Orthorhombic Sr2MgSb2 from first principles

The starting structure is a calculated one, made by putting other elements into a structure from the Materials Project or the Crystallography Open Database and relaxing it with the learned potential PET-OMat.

Method
Our DFT code relaxed the cell in HSE06, with our DFT code's soft PAW datasets, plane waves to 420 eV, Gaussian smearing of 0.02 eV. That geometry also served for revTPSS (VASP). A copy was also relaxed with r2SCAN (our DFT code) and the machine-learned potential SevenNet-0.

Computing times, on virtual CPUs of a shared AMD EPYC server
Method | k-points | One run
HSE06 (our DFT code) | 5×3×5 | 96 s on 4 CPUs
HSE06 (VASP) | 3×2×3 | not given
r2SCAN (our DFT code) | 5×3×5 | 1.7 min on 1 CPU
revTPSS (VASP) | 5×3×5 | not given
SCAN+rVV10 (VASP) | 5×3×5 | not given
HISS (our DFT code) | 3×2×3 | 75 s on 2 CPUs
SevenNet-0 | n/a | under 1 s on 1 CPU
One run is the wall time to compute the 10-atom cell from scratch, at fixed geometry with those k-points, plus any analysis of its bands, orbitals and charges, which differs between methods. Semilocal runs correct the energies, forces and stresses of HSE06 (VASP) and HISS (our DFT code) for a coarse k-mesh, and a single run's time leaves them out.

Spin-orbit coupling is left out of the properties listed below, though the crystal holds Sb.

Structure
{"space_group": "Cmc21 (No. 36)", "abc_angstrom": [4.769, 17.851, 8.035], "angles": [90, 90, 90], "sites": [["Mg", "4a", 0, 0.5942, 0.3458], ["Sr", "4a", 0, 0.0302, 0.9996], ["Sr", "4a", 0, 0.2031, 0.6687], ["Sb", "4a", 0, 0.171, 0.2592], ["Sb", "4a", 0, 0.4366, 0.2089]]}

Stability
At 0 K, PBEsol in our DFT code finds no imaginary vibration at the zone centre.

Properties
Property | Method and value
Band gap (eV) | HSE06 gives 1.42, r2SCAN gives 1.27, revTPSS gives 0.93
Formation energy (eV/atom) | HSE06 gives −1.070, r2SCAN gives −1.130, SevenNet-0 gives −0.921
Volume per atom (Å³) | HSE06 gives 34.20, r2SCAN gives 34.30, SevenNet-0 gives 34.66
Bulk modulus (GPa) | SevenNet-0 gives 30
Harmonic-mean electron mass (m_e) | r2SCAN gives 0.309, revTPSS gives 0.290
Harmonic-mean hole mass (m_e) | r2SCAN gives 0.34, revTPSS gives 0.53

In HSE06 the gap is indirect; the valence edge is mainly Sb p.